Crystal record: RhNiCu3Al5 (P4mm)

RhNiCu3Al5 was modelled from CoNiCu3Al5 (P4mm; itself made from AlCu by substitution) by replacing Co by Pt, then replacing Pt by Rh.

Structure relaxed by r2SCAN in a DFT program. Relaxed separately: the hybrid HSE06, PBEsol and the machine-learned potential MACE-MPA-0.

Computing times, on virtual CPUs of a shared AMD EPYC server
Method | k-points | One run
r2SCAN | 11×11×2 | 82 s on 1 CPU
PBEsol | 11×11×2 | 42 s on 1 CPU
r2SCAN+rVV10 | 11×11×2 | 54 s on 1 CPU
HSE06 | 10×10×2 | 1.9 min on 4 CPUs
MACE-MPA-0 | n/a | under 1 s on 1 CPU
One run is the wall time to compute the 10-atom cell from scratch, at fixed geometry with those k-points, plus any analysis of its bands, orbitals and charges, which differs between methods.

r2SCAN: This metal's shear constants change too much with the k-mesh or smearing to give. The properties listed below are for a state with no moment on Ni. HSE06 tends to make a metal's bands too wide and its moments too large, so a GGA is often nearer to measurement. The density of states is a broadened average over interpolated bands, and can be 20% or more from the value at the Fermi level itself.

The crystal is tetragonal (P4mm). Its primitive cell in POSCAR format:
RhNiCu3Al5
1.0
2.9717 0 0
0 2.9717 0
0 0 14.4379
Al Rh Ni Cu
5 1 1 3
Direct
0 0 0.997
0 0 0.1998
0 0 0.4025
0 0 0.6063
0 0 0.7941
0.5 0.5 0.2998
0.5 0.5 0.7029
0.5 0.5 0.0974
0.5 0.5 0.5047
0.5 0.5 0.8955

Property | r2SCAN | HSE06 | PBEsol | MACE-MPA-0
Formation energy (eV/atom) | −0.503 | −0.544 | −0.480 | −0.469
Volume per atom (Å³) | 12.75 | 12.91 | 12.71 | 12.93
Bulk modulus (GPa) | 156 | 144 | 153 | 145
Density of states at E_F (states/eV per atom) | 0.30 | 0.24 | 0.31 | n/a
Highest phonon at Γ (cm⁻¹) | n/a | 368 | 377 | 340

It has no band gap in r2SCAN. It has none in HSE06 either.

At 0 K, PBEsol finds no imaginary vibration at the zone centre.